Relaxed structures: HfZrTi2Si4

The amount of In in HfZrTi2Si4 was varied, by putting it in place of one Si atom (site 3 of 4) in cells of 32, 16 and 8 atoms. In each cell the atoms and the lattice relaxed.

HfZrTi2Si4 (Pm), relaxed in PBE (VASP):
{"group": "Pm", "cell": {"a": 5.164, "b": 3.722, "c": 6.742, "beta": 90.11}, "sites": [["Hf", "1a", 0.6264, 0, 0.3255], ["Si", "1a", 0.1418, 0, 0.4715], ["Si", "1a", 0.3586, 0, 0.9413], ["Si", "1b", 0.6416, 0.5, 0.0293], ["Si", "1b", 0.8577, 0.5, 0.558], ["Ti", "1a", 0.8727, 0, 0.8242], ["Ti", "1b", 0.374, 0.5, 0.675], ["Zr", "1b", 0.127, 0.5, 0.1752]]}

In substituting for Si (site 3 of 4) in HfZrTi2Si4 (Pm), 6.25% In, relaxed in PBE (VASP):
32
Lattice="-5.1922 0 -6.7803 5.2062 0 -6.791 5.1992 -7.5024 -0.0053" pbc="T T T"
Zr 0.686 -1.869 -12.36
Hf 3.264 -3.742 -11.354
Si 0.74 -3.765 -10.375
Si 0.765 0 -10.337
Si 4.476 -5.617 -9.807
Si -0.723 -1.885 -9.802
Ti 7.185 -5.497 -9.077
Ti 1.986 -2.005 -9.071
Ti 1.953 -5.645 -8.986
Ti 4.551 -3.77 -7.989
Ti -0.648 -3.732 -7.984
Ti -0.825 0 -8.048
In 1.783 0 -7.273
Si 1.872 -3.766 -7.171
Si 7.071 -3.736 -7.176
Si -3.338 0 -7.149
Si 3.341 -5.63 -6.578
Si 8.576 -5.581 -6.584
Si -1.858 -1.873 -6.573
Si 3.377 -1.922 -6.579
Zr 0.679 -5.633 -5.574
Zr 5.841 -5.562 -5.552
Zr 0.641 -1.94 -5.546
Hf 3.257 -3.76 -4.569
Hf -1.931 0 -4.561
Hf 3.285 0 -4.556
Si 0.733 -3.738 -3.59
Si 0.753 0 -3.617
Si 4.479 -5.632 -2.993
Si -0.72 -1.871 -2.988
Ti 1.946 -1.858 -2.2
Ti -0.588 0 -1.189

In substituting for Si (site 3 of 4) in HfZrTi2Si4 (Pm), 12.5% In, relaxed in PBE (VASP):
16
Lattice="-5.2299 3.7885 0.0084 5.2299 3.7885 -0.0084 0.0111 -3.7885 -6.8201" pbc="T T T"
Si -1.834 -1.861 -6.593
Si -1.834 1.861 -6.593
Zr 0.663 -1.974 -5.547
Zr 0.663 1.974 -5.547
Hf -1.953 0 -4.573
Hf 3.317 0 -4.565
Si 0.744 0 -3.686
Si 0.771 3.789 -3.525
Si -0.715 1.877 -3.018
Si 4.515 1.911 -3.026
Ti 1.991 1.751 -2.295
Ti -3.239 2.038 -2.286
Ti -0.838 3.789 -1.273
Ti -0.584 0 -1.207
In 1.778 3.789 -0.476
Si -3.355 3.789 -0.35

In substituting for Si (site 3 of 4) in HfZrTi2Si4 (Pm), 25% In, relaxed in PBE (VASP):
8
Lattice="0 -3.773 0 -5.3031 0 0.0508 0.0663 0 -7.0523" pbc="T T T"
Si -1.746 -1.886 -6.777
Zr -4.593 -1.886 -5.573
Hf -1.93 0 -4.689
Si -4.495 0 -3.656
Si -0.665 -1.886 -3.139
Ti -3.185 -1.886 -2.425
Ti -0.801 0 -1.353
In -3.533 0 -0.394

In substituting for Si (site 3 of 4) in HfZrTi2Si4 (Pm), 25% In, relaxed in r2SCAN (VASP):
8
Lattice="0 -3.7638 0 -5.279 0 0.0549 0.0718 0 -7.0182" pbc="T T T"
Si -1.739 -1.882 -6.745
Zr -4.564 -1.882 -5.546
Hf -1.919 0 -4.663
Si -4.478 0 -3.632
Si -0.655 -1.882 -3.126
Ti -3.168 -1.882 -2.405
Ti -0.796 0 -1.35
In -3.512 0 -0.387
